Relaxed structures: UAl2

In UAl2, one U atom in 8 was replaced by Sc, Sr or Lu. All runs used one cell of 24 atoms, in which the atoms and the lattice relaxed.

UAl2 (Fd-3m), spin-polarized, relaxed in PBEsol (our DFT code):
{"group": "Fd-3m", "origin": 2, "cell": {"a": 7.614}, "sites": [["Al", "16c", 0, 0, 0], ["U", "8b", 0.125, 0.125, 0.625]]}

UAl2 (Fd-3m), spin-polarized, relaxed in r2SCAN (our DFT code) (doubtful):
{"group": "Fd-3m", "origin": 2, "cell": {"a": 7.705}, "sites": [["Al", "16c", 0, 0, 0], ["U", "8b", 0.125, 0.125, 0.625]]}

Sc substituting for U in UAl2 (Fd-3m), 1 in 8, spin-polarized, relaxed in PBEsol (our DFT code):
{"group": "P-43m", "cell": {"a": 7.608}, "sites": [["Al", "4e", 0.3737, 0.3737, 0.3737], ["Al", "12i", 0.1232, 0.1232, 0.3727], ["Sc", "1a", 0, 0, 0], ["U", "3c", 0, 0.5, 0.5], ["U", "4e", 0.2581, 0.2581, 0.7419]]}

Sr substituting for U in UAl2 (Fd-3m), 1 in 8, spin-polarized, relaxed in PBEsol (our DFT code):
{"group": "P-43m", "cell": {"a": 7.689}, "sites": [["Al", "4e", 0.3751, 0.3751, 0.3751], ["Al", "12i", 0.1268, 0.1268, 0.3792], ["Sr", "1a", 0, 0, 0], ["U", "3c", 0, 0.5, 0.5], ["U", "4e", 0.2583, 0.2583, 0.7417]]}

Sr substituting for U in UAl2 (Fd-3m), 1 in 8, spin-polarized, relaxed in r2SCAN (VASP) (doubtful):
{"group": "P-43m", "cell": {"a": 7.841}, "sites": [["Al", "4e", 0.3747, 0.3747, 0.3747], ["Al", "12i", 0.1269, 0.1269, 0.3795], ["Sr", "1a", 0, 0, 0], ["U", "3c", 0, 0.5, 0.5], ["U", "4e", 0.2576, 0.2576, 0.7425]]}

Lu substituting for U in UAl2 (Fd-3m), 1 in 8, spin-polarized, relaxed in PBEsol (our DFT code):
{"group": "P-43m", "cell": {"a": 7.626}, "sites": [["Al", "4e", 0.3739, 0.3739, 0.3739], ["Al", "12i", 0.1238, 0.1238, 0.3738], ["Lu", "1a", 0, 0, 0], ["U", "3c", 0, 0.5, 0.5], ["U", "4e", 0.2585, 0.2585, 0.7415]]}

Lu substituting for U in UAl2 (Fd-3m), 1 in 8, spin-polarized, relaxed in r2SCAN (VASP) (doubtful):
{"group": "P-43m", "cell": {"a": 7.715}, "sites": [["Al", "4e", 0.3742, 0.3742, 0.3742], ["Al", "12i", 0.123, 0.123, 0.3726], ["Lu", "1a", 0, 0, 0], ["U", "3c", 0, 0.5, 0.5], ["U", "4e", 0.2572, 0.2572, 0.7428]]}
